Relaxed structures: Sn2TeS6

In Sn2TeS6, a fraction x of the S atoms was replaced by Se. Every composition used one cell of 9 atoms with 6 of these sites, and the atoms and the lattice relaxed.

Sn2TeS6 (P-31m), relaxed in PBEsol+D3(BJ) (VASP):
{"group": "P-31m", "cell": {"a": 6.347, "c": 5.602}, "sites": [["S", "6k", 0, 0.3438, 0.2679], ["Sn", "2c", "1/3", "2/3", 0], ["Te", "1a", 0, 0, 0]]}

Sn2TeS6 (P-31m), relaxed in HSE06+D3(BJ) (our DFT code):
{"group": "P-31m", "cell": {"a": 6.353, "c": 5.754}, "sites": [["S", "6k", 0, 0.3444, 0.256], ["Sn", "2c", "1/3", "2/3", 0], ["Te", "1a", 0, 0, 0]]}

Sn2TeS6 (P-31m), relaxed in LDA (CP2K):
{"group": "P-31m", "cell": {"a": 6.391, "c": 5.638}, "sites": [["S", "6k", 0, 0.3474, 0.2637], ["Sn", "2c", "1/3", "2/3", 0], ["Te", "1a", 0, 0, 0]]}

Sn2TeSe2S4 (C2), relaxed in rVV10 (our DFT code):
{"group": "C2", "cell": {"a": 6.664, "b": 11.531, "c": 5.974, "beta": 90.13}, "sites": [["S", "4c", 0.1569, 0.4998, 0.7492], ["S", "4c", 0.1727, 0.8278, 0.7485], ["Se", "4c", 0.1733, 0.1723, 0.7205], ["Sn", "2a", 0, 0.3365, 0], ["Sn", "2a", 0, 0.6667, 0], ["Te", "2a", 0, 0.9969, 0]]}

Sn2TeSe2S4 (C2), relaxed in HSE06+D3(BJ) (our DFT code):
{"group": "C2", "cell": {"a": 6.438, "b": 11.134, "c": 5.858, "beta": 90.03}, "sites": [["S", "4c", 0.1575, 0.4997, 0.7508], ["S", "4c", 0.1719, 0.8286, 0.7507], ["Se", "4c", 0.1739, 0.1726, 0.7234], ["Sn", "2a", 0, 0.3356, 0], ["Sn", "2a", 0, 0.6662, 0], ["Te", "2a", 0, 0.9965, 0]]}

Sn2TeSe2S4 (C2), relaxed in LDA (CP2K):
{"group": "C2", "cell": {"a": 6.486, "b": 11.205, "c": 5.774, "beta": 90.03}, "sites": [["S", "4c", 0.1545, 0.5001, 0.7451], ["S", "4c", 0.1747, 0.8262, 0.7445], ["Se", "4c", 0.1742, 0.1731, 0.718], ["Sn", "2a", 0, 0.3362, 0], ["Sn", "2a", 0, 0.6669, 0], ["Te", "2a", 0, 0.9982, 0]]}

Sn2TeSe4S2 (C2), relaxed in rVV10 (our DFT code):
{"group": "C2", "cell": {"a": 6.755, "b": 11.728, "c": 6.047, "beta": 90.97}, "sites": [["S", "4c", 0.1738, 0.8283, 0.2457], ["Se", "4c", 0.1587, 0.4998, 0.2744], ["Se", "4c", 0.1743, 0.1718, 0.2734], ["Sn", "2a", 0, 0.3335, 0], ["Sn", "2a", 0, 0.6702, 0], ["Te", "2a", 0, 0.9965, 0]]}

Sn2TeSe4S2 (C2), relaxed in PBEsol+D3(BJ) (VASP):
{"group": "C2", "cell": {"a": 6.504, "b": 11.309, "c": 5.718, "beta": 90.8}, "sites": [["S", "4c", 0.1718, 0.8294, 0.2584], ["Se", "4c", 0.1597, 0.4995, 0.2871], ["Se", "4c", 0.1734, 0.1716, 0.2862], ["Sn", "2a", 0, 0.3334, 0], ["Sn", "2a", 0, 0.6695, 0], ["Te", "2a", 0, 0.9963, 0]]}

Sn2TeSe4S2 (C2), relaxed in HSE06+D3(BJ) (our DFT code):
{"group": "C2", "cell": {"a": 6.503, "b": 11.306, "c": 5.935, "beta": 90.8}, "sites": [["S", "4c", 0.1726, 0.8291, 0.2437], ["Se", "4c", 0.1586, 0.4996, 0.2712], ["Se", "4c", 0.1744, 0.1721, 0.2706], ["Sn", "2a", 0, 0.3331, 0], ["Sn", "2a", 0, 0.6691, 0], ["Te", "2a", 0, 0.9961, 0]]}

Sn2TeSe4S2 (C2), relaxed in LDA (CP2K):
{"group": "C2", "cell": {"a": 6.556, "b": 11.4, "c": 5.866, "beta": 91.05}, "sites": [["S", "4c", 0.1763, 0.8267, 0.2487], ["Se", "4c", 0.157, 0.5, 0.2756], ["Se", "4c", 0.1754, 0.1726, 0.2749], ["Sn", "2a", 0, 0.3336, 0], ["Sn", "2a", 0, 0.6698, 0], ["Te", "2a", 0, 0.9979, 0]]}

Sn2TeSe5S (Cm), relaxed in rVV10 (our DFT code):
{"group": "Cm", "cell": {"a": 6.829, "b": 11.795, "c": 6.066, "beta": 90.73}, "sites": [["S", "2a", 0.1505, 0.5, 0.7534], ["Se", "2a", 0.3395, 0, 0.268], ["Se", "4b", 0.1728, 0.1741, 0.7254], ["Se", "4b", 0.3316, 0.3307, 0.2692], ["Sn", "4b", 0.0023, 0.3353, 0.9946], ["Te", "2a", 0.4967, 0.5, 0.0001]]}

Sn2TeSe5S (Cm), relaxed in HSE06+D3(BJ) (our DFT code):
{"group": "Cm", "cell": {"a": 6.575, "b": 11.347, "c": 5.956, "beta": 90.51}, "sites": [["S", "2a", 0.3479, 0, 0.2445], ["Se", "2a", 0.1606, 0.5, 0.7349], ["Se", "4b", 0.1688, 0.1692, 0.7339], ["Se", "4b", 0.3267, 0.3259, 0.2712], ["Sn", "4b", 0.4984, 0.1651, 0.0055], ["Te", "2a", 0.0036, 0, 0.9994]]}

Sn2TeSe5S (Cm), relaxed in LDA (CP2K):
{"group": "Cm", "cell": {"a": 6.633, "b": 11.438, "c": 5.893, "beta": 90.7}, "sites": [["S", "2a", 0.352, 0, 0.249], ["Se", "2a", 0.158, 0.5, 0.7307], ["Se", "4b", 0.1694, 0.1708, 0.7299], ["Se", "4b", 0.3264, 0.3252, 0.2753], ["Sn", "4b", 0.4981, 0.1651, 0.0039], ["Te", "2a", 0.0021, 0, 0.0021]]}

Sn2TeSe6 (P-31m), relaxed in rVV10 (our DFT code):
{"group": "P-31m", "cell": {"a": 6.869, "c": 6.093}, "sites": [["Se", "6k", 0, 0.3429, 0.2693], ["Sn", "2c", "1/3", "2/3", 0], ["Te", "1a", 0, 0, 0]]}

Sn2TeSe6 (P-31m), relaxed in PBEsol+D3(BJ) (VASP):
{"group": "P-31m", "cell": {"a": 6.611, "c": 5.749}, "sites": [["Se", "6k", 0, 0.3415, 0.2826], ["Sn", "2c", "1/3", "2/3", 0], ["Te", "1a", 0, 0, 0]]}

Sn2TeSe6 (P-31m), relaxed in HSE06+D3(BJ) (our DFT code):
{"group": "P-31m", "cell": {"a": 6.601, "c": 5.989}, "sites": [["Se", "6k", 0, 0.3427, 0.266], ["Sn", "2c", "1/3", "2/3", 0], ["Te", "1a", 0, 0, 0]]}

Sn2TeSe6 (P-31m), relaxed in LDA (CP2K):
{"group": "P-31m", "cell": {"a": 6.668, "c": 5.873}, "sites": [["Se", "6k", 0, 0.3448, 0.2729], ["Sn", "2c", "1/3", "2/3", 0], ["Te", "1a", 0, 0, 0]]}
